Relaxed structures: Mg3ZnO4

Hydrostatic pressure was applied to Mg3ZnO4. The atoms and the lattice relaxed at each pressure.

Mg3ZnO4 (P4/mmm), at 2.5 GPa, relaxed in PBEsol (VASP):
{"group": "P4/mmm", "cell": {"a": 2.976, "c": 8.407}, "sites": [["Mg", "1b", 0, 0, 0.5], ["Mg", "2h", 0.5, 0.5, 0.2493], ["O", "1c", 0.5, 0.5, 0], ["O", "1d", 0.5, 0.5, 0.5], ["O", "2g", 0, 0, 0.2526], ["Zn", "1a", 0, 0, 0]]}
